Relaxed structures: Li2CrO4

The amount of V in Li2CrO4 was varied, by putting it in place of one Cr atom in cells of 56 and 28 atoms. In each cell the atoms and the lattice relaxed.

Li2CrO4 (Cmcm), relaxed in r2SCAN:
{"group": "Cmcm", "cell": {"a": 5.677, "b": 8.431, "c": 6.233}, "sites": [["Cr", "4c", 0, 0.1432, 0.25], ["Li", "4b", 0, 0.5, 0], ["Li", "4c", 0, 0.166, 0.75], ["O", "8f", 0, 0.2545, 0.0362], ["O", "8g", 0.2316, 0.0246, 0.25]]}

V substituting for Cr in Li2CrO4 (Cmcm), 12.5% V, spin-polarized, relaxed in r2SCAN:
{"group": "Fmm2", "cell": {"a": 11.366, "b": 12.484, "c": 16.906}, "sites": [["Cr", "4a", 0, 0, 0.0533], ["Cr", "8b", 0.25, 0.25, 0.4456], ["Cr", "8c", 0, 0.2496, 0.1971], ["Cr", "8d", 0.2498, 0, 0.8035], ["Li", "4a", 0, 0, 0.208], ["Li", "4a", 0, 0, 0.7091], ["Li", "8b", 0.25, 0.25, 0.2914], ["Li", "8c", 0, 0.1247, 0.8749], ["Li", "8c", 0, 0.1261, 0.3764], ["Li", "8c", 0, 0.2487, 0.0429], ["Li", "8d", 0.2481, 0, 0.9575], ["Li", "16e", 0.2498, 0.1237, 0.6252], ["O", "8c", 0, 0.1066, 0.9976], ["O", "8c", 0, 0.1128, 0.496], ["O", "8c", 0, 0.1427, 0.2525], ["O", "8c", 0, 0.1438, 0.7527], ["O", "8d", 0.1156, 0, 0.1124], ["O", "8d", 0.1188, 0, 0.6149], ["O", "8d", 0.1336, 0, 0.8623], ["O", "8d", 0.1351, 0, 0.3631], ["O", "16e", 0.1158, 0.2496, 0.138], ["O", "16e", 0.1347, 0.2484, 0.8863], ["O", "16e", 0.2483, 0.1431, 0.5012], ["O", "16e", 0.2495, 0.1067, 0.248], ["V", "4a", 0, 0, 0.5536]]}

V substituting for Cr in Li2CrO4 (Cmcm), 12.5% V, spin-polarized, relaxed in PBEsol:
{"group": "Fmm2", "cell": {"a": 11.324, "b": 12.489, "c": 16.926}, "sites": [["Cr", "4a", 0, 0, 0.0535], ["Cr", "8b", 0.25, 0.25, 0.4454], ["Cr", "8c", 0, 0.2498, 0.1971], ["Cr", "8d", 0.2498, 0, 0.8037], ["Li", "4a", 0, 0, 0.2078], ["Li", "4a", 0, 0, 0.7077], ["Li", "8b", 0.25, 0.25, 0.2915], ["Li", "8c", 0, 0.1247, 0.875], ["Li", "8c", 0, 0.1257, 0.3772], ["Li", "8c", 0, 0.2495, 0.0429], ["Li", "8d", 0.2497, 0, 0.9574], ["Li", "16e", 0.2478, 0.1229, 0.625], ["O", "8c", 0, 0.1069, 0.9977], ["O", "8c", 0, 0.1125, 0.4958], ["O", "8c", 0, 0.1428, 0.2526], ["O", "8c", 0, 0.1435, 0.7528], ["O", "8d", 0.1163, 0, 0.1125], ["O", "8d", 0.1194, 0, 0.6149], ["O", "8d", 0.1332, 0, 0.8627], ["O", "8d", 0.134, 0, 0.3629], ["O", "16e", 0.1166, 0.2498, 0.1381], ["O", "16e", 0.134, 0.2483, 0.8862], ["O", "16e", 0.2482, 0.143, 0.5011], ["O", "16e", 0.2497, 0.1068, 0.2481], ["V", "4a", 0, 0, 0.5532]]}

V substituting for Cr in Li2CrO4 (Cmcm), 25% V, spin-polarized, relaxed in r2SCAN:
{"group": "Imm2", "cell": {"a": 5.643, "b": 12.514, "c": 8.51}, "sites": [["Cr", "2b", 0, 0.5, 0.1425], ["Cr", "4d", 0, 0.2494, 0.8585], ["Li", "2a", 0, 0, 0.8321], ["Li", "2b", 0, 0.5, 0.8381], ["Li", "4d", 0, 0.1261, 0.4966], ["Li", "4d", 0, 0.2512, 0.1652], ["Li", "4d", 0, 0.3794, 0.4991], ["O", "4c", 0.2332, 0.5, 0.0248], ["O", "4c", 0.2374, 0, 0.0199], ["O", "4d", 0, 0.113, 0.2574], ["O", "4d", 0, 0.1446, 0.745], ["O", "4d", 0, 0.3582, 0.7509], ["O", "4d", 0, 0.3935, 0.2525], ["O", "8e", 0.232, 0.2478, 0.9763], ["V", "2a", 0, 0, 0.142]]}

V substituting for Cr in Li2CrO4 (Cmcm), 25% V, spin-polarized, relaxed in PBEsol:
{"group": "Imm2", "cell": {"a": 5.627, "b": 12.514, "c": 8.521}, "sites": [["Cr", "2b", 0, 0.5, 0.1419], ["Cr", "4d", 0, 0.2488, 0.8588], ["Li", "2a", 0, 0, 0.8342], ["Li", "2b", 0, 0.5, 0.8377], ["Li", "4d", 0, 0.1258, 0.4953], ["Li", "4d", 0, 0.2503, 0.1652], ["Li", "4d", 0, 0.38, 0.4992], ["O", "4c", 0.2344, 0.5, 0.0243], ["O", "4c", 0.2386, 0, 0.0201], ["O", "4d", 0, 0.1125, 0.2578], ["O", "4d", 0, 0.144, 0.7448], ["O", "4d", 0, 0.3577, 0.7514], ["O", "4d", 0, 0.3933, 0.252], ["O", "8e", 0.2334, 0.2472, 0.9764], ["V", "2a", 0, 0, 0.1431]]}
